Relaxed structures: LaYO3

One point defect at a time was put into LaYO3: O vacancy (4-fold site); La-on-Y antisite; La vacancy. The perfect cell has 30 atoms. Its lattice was held, and the atoms relaxed.

A neutral O vacancy (4-fold site) in LaYO3 (P3m1), 30-atom cell, relaxed in LDA (VASP):
{"group": "P31m", "cell": {"a": 6.508, "c": 11.659}, "sites": [["La", "3c", 0, 0.3324, 0.8839], ["La", "3c", 0, 0.3334, 0.3826], ["O", "1a", 0, 0, 0.8146], ["O", "2b", "1/3", "2/3", 0.3171], ["O", "2b", "1/3", "2/3", 0.8163], ["O", "3c", 0, 0.327, 0.1733], ["O", "3c", 0, 0.334, 0.6664], ["O", "3c", 0, 0.6524, 0.0046], ["O", "3c", 0, 0.6684, 0.4997], ["Y", "1a", 0, 0, 0.1258], ["Y", "1a", 0, 0, 0.6273], ["Y", "2b", "1/3", "2/3", 0.1297], ["Y", "2b", "1/3", "2/3", 0.6287]]}

A neutral La-on-Y antisite in LaYO3 (P3m1), 30-atom cell, relaxed in LDA (VASP):
{"group": "P31m", "cell": {"a": 6.508, "c": 11.659}, "sites": [["La", "1a", 0, 0, 0.1232], ["La", "3c", 0, 0.3348, 0.3862], ["La", "3c", 0, 0.3359, 0.8807], ["O", "1a", 0, 0, 0.3217], ["O", "1a", 0, 0, 0.8174], ["O", "2b", "1/3", "2/3", 0.3196], ["O", "2b", "1/3", "2/3", 0.814], ["O", "3c", 0, 0.3328, 0.6672], ["O", "3c", 0, 0.3448, 0.1718], ["O", "3c", 0, 0.6567, 0.9992], ["O", "3c", 0, 0.6652, 0.5039], ["Y", "1a", 0, 0, 0.6288], ["Y", "2b", "1/3", "2/3", 0.1299], ["Y", "2b", "1/3", "2/3", 0.6273]]}

A neutral La vacancy in LaYO3 (P3m1), 30-atom cell, spin-polarized, relaxed in LDA (VASP):
{"group": "P31m", "cell": {"a": 6.508, "c": 11.659}, "sites": [["La", "1a", 0, 0, 0.8929], ["La", "2b", "1/3", "2/3", 0.3831], ["La", "2b", "1/3", "2/3", 0.8819], ["O", "1a", 0, 0, 0.1149], ["O", "1a", 0, 0, 0.6643], ["O", "2b", "1/3", "2/3", 0.1698], ["O", "2b", "1/3", "2/3", 0.6753], ["O", "3c", 0, 0.3665, 0.0014], ["O", "3c", 0, 0.3817, 0.517], ["O", "3c", 0, 0.6567, 0.3145], ["O", "3c", 0, 0.6767, 0.8172], ["Y", "3c", 0, 0.6643, 0.1308], ["Y", "3c", 0, 0.6734, 0.6269]]}
